Relaxed structures: In4Se3S

Biaxial strain was applied to In4Se3S in the (0001) plane. Positive strain is tensile. The atoms and the rest of the lattice relaxed, so that the only stress is the imposed one.

In4Se3S (P3m1), -1.5% biaxial strain in the (0001) plane, relaxed in PBE+D3(BJ) (GPAW):
{"group": "P3m1", "cell": {"a": 3.923, "c": 16.718}, "sites": [["In", "1b", "1/3", "2/3", 0.1647], ["In", "1b", "1/3", "2/3", 0.3308], ["In", "1c", "2/3", "1/3", 0.6717], ["In", "1c", "2/3", "1/3", 0.8381], ["S", "1b", "1/3", "2/3", 0.9073], ["Se", "1b", "1/3", "2/3", 0.5915], ["Se", "1c", "2/3", "1/3", 0.0847], ["Se", "1c", "2/3", "1/3", 0.4112]]}

In4Se3S (P3m1), -0.75% biaxial strain in the (0001) plane, relaxed in PBE+D3(BJ) (GPAW):
{"group": "P3m1", "cell": {"a": 3.953, "c": 16.64}, "sites": [["In", "1b", "1/3", "2/3", 0.1642], ["In", "1b", "1/3", "2/3", 0.3311], ["In", "1c", "2/3", "1/3", 0.6713], ["In", "1c", "2/3", "1/3", 0.8387], ["S", "1b", "1/3", "2/3", 0.9071], ["Se", "1b", "1/3", "2/3", 0.5917], ["Se", "1c", "2/3", "1/3", 0.0848], ["Se", "1c", "2/3", "1/3", 0.4109]]}

In4Se3S (P3m1), +0.75% biaxial strain in the (0001) plane, relaxed in PBE+D3(BJ) (GPAW):
{"group": "P3m1", "cell": {"a": 4.013, "c": 16.473}, "sites": [["In", "1b", "1/3", "2/3", 0.1631], ["In", "1b", "1/3", "2/3", 0.332], ["In", "1c", "2/3", "1/3", 0.6706], ["In", "1c", "2/3", "1/3", 0.8399], ["S", "1b", "1/3", "2/3", 0.9067], ["Se", "1b", "1/3", "2/3", 0.5923], ["Se", "1c", "2/3", "1/3", 0.0849], ["Se", "1c", "2/3", "1/3", 0.4105]]}

In4Se3S (P3m1), +1.5% biaxial strain in the (0001) plane, relaxed in PBE+D3(BJ) (GPAW):
{"group": "P3m1", "cell": {"a": 4.043, "c": 16.385}, "sites": [["In", "1b", "1/3", "2/3", 0.1624], ["In", "1b", "1/3", "2/3", 0.3324], ["In", "1c", "2/3", "1/3", 0.6703], ["In", "1c", "2/3", "1/3", 0.8406], ["S", "1b", "1/3", "2/3", 0.9066], ["Se", "1b", "1/3", "2/3", 0.5925], ["Se", "1c", "2/3", "1/3", 0.0849], ["Se", "1c", "2/3", "1/3", 0.4103]]}

In4Se3S (P3m1), +1.5% biaxial strain in the (0001) plane, other dimensions held, relaxed in PBE+D3(BJ) (GPAW):
{"group": "P3m1", "cell": {"a": 4.043, "c": 16.557}, "sites": [["In", "1b", "1/3", "2/3", 0.1632], ["In", "1b", "1/3", "2/3", 0.3317], ["In", "1c", "2/3", "1/3", 0.6708], ["In", "1c", "2/3", "1/3", 0.8398], ["S", "1b", "1/3", "2/3", 0.9054], ["Se", "1b", "1/3", "2/3", 0.5937], ["Se", "1c", "2/3", "1/3", 0.0863], ["Se", "1c", "2/3", "1/3", 0.4091]]}
